Crystal record: Ti2HfCN2 (I4mm)

The starting structure is that of TiN (Fm-3m), with 1/3 of the N replaced by C and 1/3 of the Ti replaced by Hf in one ordered arrangement.

Structure relaxed by PBEsol in the program VASP. Relaxed separately: the machine-learned potential PET-MAD-S 1.6.

Computing times, on virtual CPUs of a shared server
Method | k-points | One run
PBEsol (VASP) | 13×13×13 | 3 min on 2 CPUs
PET-MAD-S 1.6 | n/a | under 1 s on 1 CPU
One run is the wall time to compute the 6-atom cell from scratch, at fixed geometry with those k-points, plus any analysis of its bands, orbitals and charges, which differs between methods.

The density of states is a broadened average over interpolated bands, and can be 20% or more from the value at the Fermi level itself. The formation energy's elemental references include diamond-cubic C.

The crystal is tetragonal (I4mm). Its primitive cell in extended XYZ format, in Å:
6
Lattice="-3.0685 0 0 0 -3.0685 0 -1.5343 -1.5343 6.5713" pbc="T T T"
C -3.069 -3.069 6.522
N -1.534 -1.534 4.407
N -3.069 -3.069 2.224
Ti -1.534 -1.534 6.489
Ti -3.069 -3.069 4.466
Hf -1.534 -1.534 2.178

At 0 K, PET-MAD-S 1.6 finds no imaginary vibration in a supercell of 24 atoms.

Method | Formation energy (eV/atom) | Volume per atom (Å³) | Bulk modulus (GPa) | Density of states at E_F (states/eV per atom)
PBEsol | −1.643 | 10.31 | n/a | 0.32
PET-MAD-S 1.6 | −1.710 | 10.58 | 244 | n/a

It has no band gap in PBEsol, and the states at the Fermi level are mainly Ti d.